Monoclinic Sb3As5Te6 from first principles

This crystal was derived from Bi4Te3 (R-3m) by replacing 62.5% of the Bi by As in an ordered pattern, then replacing Bi by Sb.

The geometry is from r2SCAN (VASP, 450 eV cutoff) under symmetry constraints. Values from the hybrid HSE06 (VASP), PBEsol (VASP) and the machine-learned potential MACE-MPA-0 follow a separate relaxation.

Computing times, on virtual CPUs of a shared Intel Xeon server
Method | k-points | One run
r2SCAN (VASP) | 7×4×2 | 6.4 min on 2 CPUs
PBEsol (VASP) | 7×4×2 | 4.6 min on 1 CPU
revTPSS (VASP) | 7×4×2 | 15 min on 1 CPU
SCAN+rVV10 (VASP) | 7×4×2 | 3.2 min on 6 CPUs
LC-ωPBE (VASP) | 4×2×1 | 7 min on 4 CPUs
HSE06 (VASP) | 4×2×1 | 2.8 min on 8 CPUs
MACE-MPA-0 | n/a | under 1 s on 1 CPU
One run is the wall time to compute the 14-atom cell from scratch, at fixed geometry with those k-points, plus any analysis of its bands, orbitals and charges, which differs between methods. Semilocal runs correct the energies, forces and stresses of HSE06 (VASP) for a coarse k-mesh, and a single run's time leaves them out.

The crystal is monoclinic (Pm). Its primitive cell in extended XYZ format, in Å:
14
Lattice="0 -4.1271 0 -7.0904 0 -0.0858 -2.5435 0 -14.087" pbc="T T T"
Te -0.05 0 -0.008
Te -3.491 -2.064 -0.255
Te -4.864 0 -10.416
Te -8.478 -2.064 -10.529
Te -4.785 0 -3.526
Te -1.152 -2.064 -3.726
As -5.999 -2.064 -7.804
As -2.489 0 -7.714
As -5.801 -2.064 -1.731
As -2.387 0 -2.356
As -3.668 -2.064 -11.812
Sb -3.671 -2.064 -6.321
Sb -7.208 0 -6.449
Sb -7.306 0 -12.432

Property | r2SCAN | HSE06 | PBEsol | MACE-MPA-0
Formation energy (eV/atom) | 0.003 | 0.006 | −0.018 | −0.033
Volume per atom (Å³) | 29.38 | 28.51 | 27.17 | 28.78
Bulk modulus (GPa) | n/a | n/a | n/a | 35

It has no band gap in r2SCAN. It has none in HSE06 either.

At 0 K, MACE-MPA-0 finds no imaginary vibration in a supercell of 28 atoms.